Relaxed structures: BiRu2AsO6

In BiRu2AsO6, one As atom in 4 was replaced by Mg, P or Pb. All runs used one cell of 40 atoms, in which the atoms and the lattice relaxed.

Mg substituting for As in BiRu2AsO6 (R3), 1 in 4, relaxed in PBEsol (VASP):
{"group": "R3", "cell": {"a": 11.147, "c": 12.783}, "sites": [["As", "9b", 0.0004, 0.5014, 0.0113], ["Bi", "3a", 0, 0, 0.4724], ["Bi", "9b", 0.1665, 0.3366, 0.8113], ["Mg", "3a", 0, 0, 0.0072], ["O", "9b", 0.0128, 0.8221, 0.9563], ["O", "9b", 0.013, 0.3076, 0.956], ["O", "9b", 0.0204, 0.2172, 0.4502], ["O", "9b", 0.0209, 0.7165, 0.4498], ["O", "9b", 0.0238, 0.87, 0.6202], ["O", "9b", 0.0273, 0.1517, 0.126], ["O", "9b", 0.1843, 0.1472, 0.2887], ["O", "9b", 0.1872, 0.0508, 0.7819], ["Ru", "3a", 0, 0, 0.2277], ["Ru", "3a", 0, 0, 0.7135], ["Ru", "9b", 0.0042, 0.5017, 0.7171], ["Ru", "9b", 0.1671, 0.831, 0.5628]]}

P substituting for As in BiRu2AsO6 (R3), 1 in 4, relaxed in PBEsol (VASP):
{"group": "R3", "cell": {"a": 11.242, "c": 12.751}, "sites": [["As", "9b", 0.1653, 0.3339, 0.3457], ["Bi", "3a", 0, 0, 0.4741], ["Bi", "9b", 0.004, 0.5029, 0.477], ["O", "9b", 0.0129, 0.3083, 0.9557], ["O", "9b", 0.0142, 0.8068, 0.9533], ["O", "9b", 0.0215, 0.2179, 0.4495], ["O", "9b", 0.0226, 0.7171, 0.4492], ["O", "9b", 0.0241, 0.8717, 0.6212], ["O", "9b", 0.0291, 0.1382, 0.1137], ["O", "9b", 0.182, 0.1426, 0.2903], ["O", "9b", 0.1883, 0.0508, 0.7824], ["P", "3a", 0, 0, 0.0346], ["Ru", "3a", 0, 0, 0.2377], ["Ru", "3a", 0, 0, 0.715], ["Ru", "9b", 0.0001, 0.5009, 0.2311], ["Ru", "9b", 0.0017, 0.5015, 0.7157]]}

Pb substituting for As in BiRu2AsO6 (R3), 1 in 4, relaxed in PBEsol (VASP):
{"group": "R3", "cell": {"a": 11.279, "c": 12.702}, "sites": [["As", "9b", 0.0035, 0.4997, 0.0119], ["Bi", "3a", 0, 0, 0.4822], ["Bi", "9b", 0.1688, 0.3409, 0.8082], ["O", "9b", 0.0158, 0.31, 0.9565], ["O", "9b", 0.0167, 0.7959, 0.954], ["O", "9b", 0.0198, 0.2177, 0.4519], ["O", "9b", 0.0223, 0.8722, 0.6231], ["O", "9b", 0.0252, 0.722, 0.449], ["O", "9b", 0.0369, 0.1609, 0.1265], ["O", "9b", 0.173, 0.1365, 0.2927], ["O", "9b", 0.1906, 0.476, 0.4514], ["Pb", "3a", 0, 0, 0.9678], ["Ru", "3a", 0, 0, 0.2205], ["Ru", "3a", 0, 0, 0.7205], ["Ru", "9b", 0.0027, 0.5011, 0.2313], ["Ru", "9b", 0.1667, 0.8299, 0.0517]]}
